Relaxed structures: Ga2PAs

In Ga2PAs, one P atom in 9 (site 3 of 3) was replaced by C, Ge or Se. All runs used one cell of 36 atoms, in which the atoms and the lattice relaxed.

C substituting for P (site 3 of 3) in Ga2PAs (C2), 1 in 9, relaxed in PBE:
36
Lattice="-5.5756 0 5.5662 2.7768 -8.3744 5.5553 2.7768 8.3744 5.5553" pbc="T T T"
As -0.004 -2.779 2.779
Ga 1.372 -4.219 4.205
Ga -1.39 -1.3 4.155
Ga 1.389 1.354 4.184
As -2.791 -2.758 5.563
P -0.037 0.038 5.589
C -2.791 2.74 5.563
Ga -1.611 1.539 6.735
Ga 1.381 -7.021 6.93
Ga -1.372 -4.221 6.929
Ga 1.397 4.155 6.909
Ga 1.382 -1.356 6.978
Ga -4.193 -1.3 6.97
As 2.773 -5.563 8.335
P 2.773 0.026 8.335
P -2.787 0.08 8.295
As -0.059 2.745 8.289
P -0.019 -8.294 8.385
As -2.747 -5.629 8.392
As 0.015 -2.833 8.394
Ga 4.164 -1.356 9.691
Ga -1.417 -1.312 9.677
Ga 1.384 1.366 9.74
Ga -1.434 4.154 9.752
Ga -1.195 -6.835 9.946
Ga 1.171 -4.429 9.948
P -2.769 -8.336 11.091
As -2.747 -2.794 11.134
As 2.717 -2.794 11.101
P -0.015 0.008 11.118
P -2.796 2.756 11.126
P 2.766 2.756 11.11
Ga -1.2 -4.429 12.288
Ga -1.413 1.366 12.496
Ga 1.387 -1.312 12.558
As -0.044 -2.833 13.841

Ge substituting for P (site 3 of 3) in Ga2PAs (C2), 1 in 9, relaxed in PBE:
36
Lattice="-5.6028 0 5.6073 2.8296 -8.4983 5.6355 2.8296 8.4983 5.6355" pbc="T T T"
As 0.009 2.806 2.813
Ga -1.392 -1.344 4.195
Ga 1.394 -4.294 4.256
Ga 1.444 1.382 4.251
P 2.823 -8.495 5.64
As -2.792 -2.811 5.617
As 2.816 -2.81 5.645
P 0.025 0.003 5.621
Ge -2.792 2.76 5.617
P 2.82 2.793 5.624
Ga 1.404 -7.117 7.011
Ga -1.356 -4.289 6.995
Ga -4.192 -1.344 7.039
Ga 1.427 -1.319 7.036
Ga -1.39 1.358 7.022
Ga 1.454 4.205 7.005
As 0.029 -2.806 8.415
P -2.777 0.004 8.449
P 2.839 0.025 8.449
As 2.839 5.663 8.449
As 0.044 2.783 8.458
Ga -1.364 -7.14 9.847
Ga -1.378 -1.353 9.835
Ga 1.408 -4.218 9.871
Ga 4.251 -1.319 9.861
Ga 1.478 1.389 9.899
Ga -1.398 4.21 9.874
As 2.862 -2.81 11.252
P 0.038 0 11.252
P 2.858 2.793 11.273
Ga -1.333 -4.218 12.633
Ga -1.403 1.389 12.606
Ga 1.453 -1.353 12.669
As 0.031 2.783 14.046
As 0.046 -2.806 14.09
P 2.852 0.004 14.055

Se substituting for P (site 3 of 3) in Ga2PAs (C2), 1 in 9, relaxed in PBE:
36
Lattice="-5.6677 0 5.6695 2.8224 -8.4944 5.658 2.8224 8.4944 5.658" pbc="T T T"
P -0.008 0.001 0.018
As -0.004 -2.824 2.831
As -0.004 2.77 2.831
Ga -1.427 -1.36 4.23
Ga 1.365 -4.289 4.28
Ga 1.454 1.387 4.293
As 2.802 -2.79 5.643
P 0 0.001 5.644
As -2.838 -2.81 5.666
Se -2.838 2.792 5.666
Ga 1.361 -7.107 7.027
Ga -1.391 -4.289 7.032
Ga 1.45 4.206 7.039
Ga -4.249 -1.36 7.101
Ga 1.406 -1.335 7.088
Ga -1.358 1.284 7.141
P -0.002 -8.483 8.477
As -0.027 -2.804 8.473
P -2.851 0.011 8.513
P 2.819 0.026 8.489
As 0.003 2.813 8.507
As -2.826 5.69 8.516
Ga -1.495 -7.21 9.848
Ga 1.462 -4.185 9.853
Ga -1.421 -1.341 9.906
Ga 4.231 -1.335 9.89
Ga 1.434 1.376 9.94
Ga -1.462 4.206 9.957
As 2.835 -2.79 11.335
P -0.015 0.016 11.324
P -2.841 2.794 11.331
P 2.811 2.794 11.316
Ga 1.39 -1.341 12.741
Ga -1.465 1.376 12.707
Ga -1.492 -4.185 12.794
As -0.034 2.813 14.14
